Relaxed structures: BAsO4

Biaxial strain was applied to BAsO4 in the (001) plane. Positive strain is tensile. The atoms and the rest of the lattice relaxed, so that the only stress is the imposed one.

BAsO4 (I-4), -3% biaxial strain in the (001) plane, relaxed in PBEsol (Quantum ESPRESSO):
{"group": "I-4", "cell": {"a": 4.387, "c": 6.989}, "sites": [["As", "2a", 0, 0, 0], ["B", "2d", 0, 0.5, 0.75], ["O", "8g", 0.1728, 0.2791, 0.8656]]}

BAsO4 (I-4), -1.5% biaxial strain in the (001) plane, relaxed in PBEsol (Quantum ESPRESSO):
{"group": "I-4", "cell": {"a": 4.454, "c": 6.901}, "sites": [["As", "2a", 0, 0, 0], ["B", "2d", 0, 0.5, 0.75], ["O", "8g", 0.1678, 0.279, 0.866]]}

BAsO4 (I-4), +1.5% biaxial strain in the (001) plane, relaxed in PBEsol (Quantum ESPRESSO):
{"group": "I-4", "cell": {"a": 4.59, "c": 6.729}, "sites": [["As", "2a", 0, 0, 0], ["B", "2d", 0, 0.5, 0.75], ["O", "8g", 0.1578, 0.2789, 0.867]]}

BAsO4 (I-4), +3% biaxial strain in the (001) plane, relaxed in PBEsol (Quantum ESPRESSO):
{"group": "I-4", "cell": {"a": 4.658, "c": 6.645}, "sites": [["As", "2a", 0, 0, 0], ["B", "2d", 0, 0.5, 0.75], ["O", "8g", 0.1529, 0.2788, 0.8675]]}

BAsO4 (I-4), +3% biaxial strain in the (001) plane, other dimensions held, relaxed in PBEsol (Quantum ESPRESSO):
{"group": "I-4", "cell": {"a": 4.658, "c": 6.814}, "sites": [["As", "2a", 0, 0, 0], ["B", "2d", 0, 0.5, 0.75], ["O", "8g", 0.1486, 0.2774, 0.8667]]}
